Relaxed structures: AsP

The outermost plane of As on both faces of a (11-20) film of AsP was replaced by Si, Ge or Sb. The film has 10 atoms in its cell. They relaxed, at the in-plane lattice that an earlier step gave it.

A (11-20) film of AsP, about 9 Å thick, relaxed in PBEsol:
10
Lattice="5.2789 -0.0006 0 -0.2732 3.8185 0 0 0 20.26" pbc="T T F"
P 3.756 0.093 6.577
As 1.246 3.781 6.594
P 1.117 1.735 8.195
As 3.945 1.804 8.198
As 1.461 0.166 10.13
P 3.712 0.278 10.13
P 1.117 1.735 12.065
As 3.945 1.804 12.062
P 3.756 0.093 13.683
As 1.246 3.781 13.666

A (11-20) film of AsP, about 9 Å thick, with Si for the outermost As, relaxed in PBEsol:
10
Lattice="5.2789 -0.0006 0 -0.2732 3.8185 0 0 0 20.1047" pbc="T T F"
P 3.784 0.056 6.512
Si 1.535 0.03 6.772
As 3.903 1.801 8.126
P 1.047 1.941 8.101
P 3.785 0.116 10.052
As 1.251 3.678 10.052
As 3.903 1.801 11.979
P 1.047 1.941 12.004
Si 1.535 0.03 13.333
P 3.784 0.056 13.593

A (11-20) film of AsP, about 9 Å thick, with Ge for the outermost As, relaxed in PBEsol:
10
Lattice="5.2789 -0.0006 0 -0.2732 3.8185 0 0 0 20.1047" pbc="T T F"
P 3.871 0.031 6.508
Ge 1.425 0.066 6.579
As 3.913 1.802 8.125
P 1.056 2.016 8.116
P 3.799 0.054 10.052
As 1.245 3.57 10.052
As 3.913 1.802 11.98
P 1.056 2.016 11.989
Ge 1.425 0.066 13.525
P 3.871 0.031 13.596

A (11-20) film of AsP, about 9 Å thick, with Sb for the outermost As, relaxed in PBEsol:
10
Lattice="5.2789 -0.0006 0 -0.2732 3.8185 0 0 0 20.1047" pbc="T T F"
Sb 1.171 3.781 6.223
P 3.894 0.021 6.634
P 1.061 1.996 8.112
As 3.868 2.017 8.179
As 1.254 3.583 10.052
P 3.513 3.697 10.052
As 3.868 2.017 11.925
P 1.061 1.996 11.992
P 3.894 0.021 13.47
Sb 1.171 3.781 13.882
